Relaxed structures: Ba3Zn4Ge2

One point defect at a time was put into Ba3Zn4Ge2: Ge vacancy; Ba vacancy (site 2 of 2); B interstitial. The perfect cell has 27 atoms. Its lattice was held, and the atoms relaxed.

A neutral Ge vacancy in Ba3Zn4Ge2 (C2/m), 27-atom cell, relaxed in r2SCAN:
26
Lattice="6.2383 6.6211 0.0264 -6.2383 6.6211 -0.0264 -1.1369 0 9.0993" pbc="T T T"
Ba 6.141 6.621 0.036
Zn 2.609 6.621 0.505
Zn -3.546 4.329 0.576
Zn -3.546 8.913 0.576
Ge 1.078 6.621 2.482
Ge 1.101 2.183 2.559
Ge 1.101 11.059 2.559
Ba 3.791 4.458 3.06
Ba 3.791 8.784 3.06
Ba -2.343 6.621 3.169
Zn 0.304 4.405 3.473
Zn -5.914 6.621 3.533
Zn 0.304 8.837 3.473
Zn -1.242 4.182 5.525
Zn -1.242 9.061 5.525
Zn 4.9 6.621 5.613
Ba 1.287 6.621 5.955
Ba -4.838 4.455 6.066
Ba -4.838 8.787 6.066
Ge -2.26 2.164 6.545
Ge -2.26 11.078 6.545
Zn 2.318 4.458 8.517
Zn 2.318 8.784 8.517
Zn -4.067 6.621 8.781
Ba -1.203 4.389 9.074
Ba -1.203 8.853 9.074

A neutral Ge vacancy in Ba3Zn4Ge2 (C2/m), 27-atom cell, relaxed in PBEsol:
26
Lattice="6.1361 6.5668 0.0135 -6.1361 6.5668 -0.0135 -1.1366 0 8.9559" pbc="T T T"
Ba 6.048 6.567 0.035
Zn 2.571 6.567 0.49
Zn -3.489 4.29 0.568
Zn -3.489 8.844 0.568
Ge 1.046 6.567 2.437
Ge 1.073 2.168 2.521
Ge 1.073 10.966 2.521
Ba 3.723 4.421 3.009
Ba 3.723 8.712 3.009
Ba -2.321 6.567 3.116
Zn 0.282 4.374 3.418
Zn 0.282 8.76 3.418
Zn -5.831 6.567 3.496
Zn -1.24 4.177 5.447
Zn -1.24 8.957 5.447
Zn 4.823 6.567 5.523
Ba 1.252 6.567 5.857
Ba -4.771 4.414 5.976
Ba -4.771 8.72 5.976
Ge -2.231 2.14 6.448
Ge -2.231 10.993 6.448
Zn 2.264 4.423 8.375
Zn 2.264 8.711 8.375
Zn -3.992 6.567 8.61
Ba -1.198 4.35 8.928
Ba -1.198 8.783 8.928

A neutral Ba vacancy (site 2 of 2) in Ba3Zn4Ge2 (C2/m), 27-atom cell, relaxed in r2SCAN:
26
Lattice="6.2383 6.6211 0.0264 -6.2383 6.6211 -0.0264 -1.1369 0 9.0993" pbc="T T T"
Ba -0.063 4.474 0.078
Ba -0.063 8.768 0.078
Zn -3.681 4.46 0.519
Zn -3.681 8.782 0.519
Zn 2.721 6.621 0.598
Ge 0.937 2.245 2.457
Ge 0.937 10.998 2.457
Ge 1.231 6.621 2.607
Ba -2.449 2.331 3.09
Ba -2.449 10.911 3.09
Zn -5.921 6.621 3.398
Zn 0.305 4.484 3.569
Zn 0.305 8.758 3.569
Zn 4.866 6.621 5.614
Zn -1.309 4.465 5.651
Zn -1.309 8.777 5.651
Ba -4.87 4.449 5.917
Ba -4.87 8.793 5.917
Ba 1.324 6.621 6.045
Ge -2.178 2.231 6.556
Ge -2.142 6.621 6.644
Ge -2.178 11.011 6.556
Zn -3.915 6.621 8.444
Zn 2.407 4.407 8.531
Zn 2.407 8.835 8.531
Ba 5.059 6.621 9.108

A neutral Ba vacancy (site 2 of 2) in Ba3Zn4Ge2 (C2/m), 27-atom cell, relaxed in PBEsol:
26
Lattice="6.1361 6.5668 0.0135 -6.1361 6.5668 -0.0135 -1.1366 0 8.9559" pbc="T T T"
Ba -0.069 4.444 0.083
Ba -0.069 8.69 0.083
Zn -3.628 4.416 0.493
Zn -3.628 8.718 0.493
Zn 2.672 6.567 0.57
Ge 0.893 2.226 2.408
Ge 0.893 10.908 2.408
Ge 1.201 6.567 2.572
Ba -2.43 2.312 3.044
Ba -2.43 10.821 3.044
Zn -5.853 6.567 3.361
Zn 0.291 4.441 3.52
Zn 0.291 8.693 3.52
Zn 4.79 6.567 5.505
Zn -1.282 4.418 5.572
Zn -1.282 8.716 5.572
Ba -4.789 4.415 5.834
Ba -4.789 8.719 5.834
Ba 1.306 6.567 5.954
Ge -2.136 2.211 6.457
Ge -2.101 6.567 6.531
Ge -2.136 10.922 6.457
Zn -3.886 6.567 8.316
Zn 2.355 4.364 8.403
Zn 2.355 8.77 8.403
Ba 4.955 6.567 8.95

A neutral B interstitial in Ba3Zn4Ge2 (C2/m), 27-atom cell, relaxed in r2SCAN:
28
Lattice="6.2383 6.6211 0.0264 -6.2383 6.6211 -0.0264 -1.1369 0 9.0993" pbc="T T T"
Ba 6.201 6.621 0.047
Ba -0.115 4.251 0.095
Ba -0.115 8.991 0.095
Zn 2.282 6.621 0.199
Zn -3.535 4.414 0.588
Zn -3.535 8.828 0.588
Ge 1.057 6.621 2.481
Ge 1.116 2.175 2.597
Ge 1.116 11.067 2.597
Ba 3.776 4.464 3.034
Ba 3.776 8.778 3.034
Ba -2.398 6.621 3.173
Zn 0.278 4.409 3.521
Zn 0.278 8.833 3.521
Zn -5.903 6.621 3.567
Zn -1.324 4.369 5.605
Zn 4.954 6.621 5.641
Zn -1.324 8.874 5.605
Ba 1.525 6.621 5.846
Ba -4.895 4.393 6.053
Ba -4.895 8.849 6.053
Ge -2.189 2.199 6.559
Ge -2.189 11.044 6.559
Ge -2.051 6.621 6.694
B -0.397 6.621 7.861
Zn 2.348 4.462 8.532
Zn 2.348 8.78 8.532
Zn -3.889 6.621 8.616

A neutral B interstitial in Ba3Zn4Ge2 (C2/m), 27-atom cell, relaxed in PBEsol:
28
Lattice="6.1361 6.5668 0.0135 -6.1361 6.5668 -0.0135 -1.1366 0 8.9559" pbc="T T T"
Ba 6.101 6.567 0.047
Ba -0.117 4.223 0.087
Ba -0.117 8.911 0.087
Zn 2.271 6.567 0.211
Zn -3.49 4.368 0.571
Zn -3.49 8.766 0.571
Ge 1.014 6.567 2.419
Ge 1.092 2.164 2.559
Ge 1.092 10.97 2.559
Ba 3.712 4.433 2.98
Ba 3.712 8.701 2.98
Ba -2.376 6.567 3.12
Zn 0.259 4.372 3.467
Zn -5.814 6.567 3.532
Zn 0.259 8.761 3.467
Zn -1.298 4.348 5.529
Zn -1.298 8.786 5.529
Zn 4.869 6.567 5.551
Ba 1.488 6.567 5.736
Ba -4.819 4.357 5.966
Ba -4.819 8.776 5.966
Ge -2.156 2.179 6.461
Ge -2.156 10.954 6.461
Ge -2.062 6.567 6.575
B -0.393 6.567 7.737
Zn 2.28 4.429 8.387
Zn 2.28 8.705 8.387
Zn -3.826 6.567 8.488
